Relaxed structures: ZrO2

In ZrO2, every Zr atom was replaced by Ti, Hf or W. Each began in the structure of ZrO2, and the atoms and the lattice relaxed within its symmetry.

TiO2 (P21/c), relaxed in LDA (SIESTA):
{"group": "P2_1/c", "cell": {"a": 4.733, "b": 4.833, "c": 4.948, "beta": 99.84}, "sites": [["O", "4e", 0.0683, 0.1657, 0.841], ["O", "4e", 0.4407, 0.741, 0.9751], ["Ti", "4e", 0.2796, 0.0526, 0.2121]]}

WO2 (P21/c), relaxed in LDA (SIESTA):
{"group": "P2_1/c", "cell": {"a": 4.752, "b": 4.47, "c": 5.675, "beta": 105.53}, "sites": [["O", "4e", 0.0548, 0.2153, 0.8855], ["O", "4e", 0.4156, 0.7492, 0.4778], ["W", "4e", 0.3022, 0.0633, 0.2044]]}

WO2 (P21/c), held on the lattice of ZrO2, relaxed in r2SCAN (VASP):
{"group": "P2_1/c", "cell": {"a": 5.156, "b": 5.229, "c": 5.332, "beta": 99.38}, "sites": [["O", "4e", 0.0696, 0.1658, 0.8591], ["O", "4e", 0.4501, 0.743, 0.9953], ["W", "4e", 0.2755, 0.0495, 0.1984]]}

WO2 (P21/c), held on the lattice of ZrO2, relaxed in PBEsol (VASP):
{"group": "P2_1/c", "cell": {"a": 5.131, "b": 5.215, "c": 5.297, "beta": 99.58}, "sites": [["O", "4e", 0.0676, 0.1648, 0.8556], ["O", "4e", 0.449, 0.7427, 0.998], ["W", "4e", 0.2757, 0.0483, 0.1971]]}

WO2 (P21/c), held on the lattice of ZrO2, relaxed in LDA (SIESTA):
{"group": "P2_1/c", "cell": {"a": 5.085, "b": 5.19, "c": 5.237, "beta": 99.31}, "sites": [["O", "4e", 0.0681, 0.1656, 0.8556], ["O", "4e", 0.4483, 0.7417, 0.9972], ["W", "4e", 0.2754, 0.0465, 0.1983]]}
